Relaxed structures: BaSe

In BaSe, every Se atom was replaced by O, S or Te. Each began in the structure of BaSe, and the atoms and the lattice relaxed within its symmetry.

BaS (Fm-3m), held on the lattice of BaSe, relaxed in PBEsol (VASP):
{"group": "Fm-3m", "cell": {"a": 6.579}, "sites": [["Ba", "4a", 0, 0, 0], ["S", "4b", 0, 0, 0.5]]}
